Monoclinic Fe2Pt3Mn from first principles

This crystal was modelled from Fe2Pd3Ni (C2/m) by replacing Pd by Pt, then replacing Ni by Mn.

The geometry is from r2SCAN (500 eV cutoff) under symmetry constraints. Values from the hybrid HSE06 and PBEsol follow a separate relaxation.

Computing times, on virtual CPUs of a shared AMD EPYC server
Method | k-points | One run
r2SCAN | 11×11×8 | 3.3 min on 2 CPUs
PBEsol | 11×11×8 | 91 s on 2 CPUs
r2SCAN+rVV10 | 11×11×8 | 85 s on 2 CPUs
HSE06 | 9×9×7 | 79 s on 16 CPUs
PBEsol+DMFT (w2dynamics) | 10×10×6 | not given
One run is the wall time to compute the 6-atom cell from scratch, at fixed geometry with those k-points, plus any analysis of its bands, orbitals and charges, which differs between methods. DMFT's k-points and times are for primitive cells, which can have fewer atoms, and one run covers its bands and all the iterations of its loop.

r2SCAN tends to overstate a metal's moments. The formation energy's elemental references include antiferromagnetic fcc Mn. HSE06 tends to make a metal's bands too wide and its moments too large, so a GGA is often nearer to measurement. The density of states is a broadened average over interpolated bands, and can be 20% or more from the value at the Fermi level itself. Bulk Fe2Pt3Mn was computed with parallel spins. At its relaxed geometry under PBEsol, the lower of two antiparallel starts ends about 75 meV per magnetic atom lower, so the moment, gap and stability given are not the ground state's.

The crystal is monoclinic (C2/m). Its primitive cell in extended XYZ format, in Å:
6
Lattice="4.1608 -1.9719 0.0431 4.1608 1.9719 0.0431 -1.4073 0 5.2018" pbc="T T T"
Fe 1.789 0 3.428
Fe 5.125 0 1.86
Mn 0 0 0
Pt -0.704 0 2.601
Pt 2.574 0 0.881
Pt 4.34 0 4.407

Property | Method and value
Formation energy (eV/atom) | r2SCAN gives −0.425, HSE06 gives −0.602, PBEsol gives −0.205
Spin moment per atom (μB) | r2SCAN gives 1.93, HSE06 gives 2.03, PBEsol gives 1.68
Volume per atom (Å³) | r2SCAN gives 14.27, HSE06 gives 14.77, PBEsol gives 13.62
Bulk modulus (GPa) | PBEsol gives 205
Density of states at E_F (states/eV per atom) | r2SCAN gives 0.60, HSE06 gives 0.29, PBEsol gives 0.80

It has no band gap in r2SCAN. It has none in HSE06 either. Dynamical mean-field theory (PBEsol+DMFT in w2dynamics; U = 6.6 eV and J = 0.82 eV on Fe d; U = 6 eV and J = 0.76 eV on Mn d) describes the paramagnet at 600 K. Such results depend on U and J. The paramagnet is a bad metal, in which d electrons of Fe and Mn scatter too strongly to form quasiparticles, so it has no mass enhancement. It has unscreened d moments of up to 3.9 μB.

At 0 K, r2SCAN finds it unstable in this magnetic order, though PBEsol finds no imaginary vibration at the zone centre.